SrLaAg2Sb2 (P-3m1)

SrLaAg2Sb2 was derived from BaLaPd2Sb2 (P-3m1) by replacing Ba by Sr, then replacing Pd by Ag.

We optimised the atoms and lattice with plane-wave r2SCAN in our DFT code, keeping the symmetry. For comparison we relaxed it with the hybrid HSE06 (our DFT code), PBEsol (our DFT code) and the machine-learned potential SevenNet-l3i5.

Computing times, on virtual CPUs of a shared Intel Xeon server
Method | k-points | One run
r2SCAN (our DFT code) | 9×9×4 | 94 s on 1 CPU
PBEsol (our DFT code) | 9×9×4 | 60 s on 1 CPU
r2SCAN+rVV10 (our DFT code) | 9×9×4 | 66 s on 1 CPU
OFR2 (VASP) | 9×9×4 | not given
HSE06 (our DFT code) | 7×7×3 | 63 s on 4 CPUs
SevenNet-l3i5 | n/a | under 1 s on 1 CPU
One run is the wall time to compute the 6-atom cell from scratch, at fixed geometry with those k-points, plus any analysis of its bands, orbitals and charges, which differs between methods.

HSE06 tends to make a metal's bands too wide and its moments too large, so a GGA is often nearer to measurement. The density of states is a broadened average over interpolated bands, and can be 20% or more from the value at the Fermi level itself.

Property | r2SCAN | HSE06 | PBEsol | SevenNet-l3i5
Formation energy (eV/atom) | −0.866 | −0.869 | −0.764 | −0.791
Volume per atom (Å³) | 27.94 | 27.90 | 26.74 | 28.42
Bulk modulus (GPa) | n/a | 53 | 57 | 50
Density of states at E_F (states/eV per atom) | 0.36 | 0.32 | 0.38 | n/a
Shear modulus (GPa) | n/a | 30 | 31 | 18
Debye temperature from elasticity (K) | n/a | 228 | 231 | 179
Highest phonon at Γ (cm⁻¹) | 165 | 166 | 173 | 140

It has no band gap in r2SCAN. It has none in HSE06 either.

At 0 K, r2SCAN finds no imaginary vibration at the zone centre.

The crystal is trigonal (P-3m1). Its primitive cell in fractional coordinates:
a, b, c = 4.733, 4.733, 8.643 Å; α, β, γ = 90°, 90°, 120°
Ag 0.3333 0.6667 0.2782
Ag 0.6667 0.3333 0.7218
Sb 0.3333 0.6667 0.7489
Sb 0.6667 0.3333 0.2511
Sr 0 0 0
La 0 0 0.5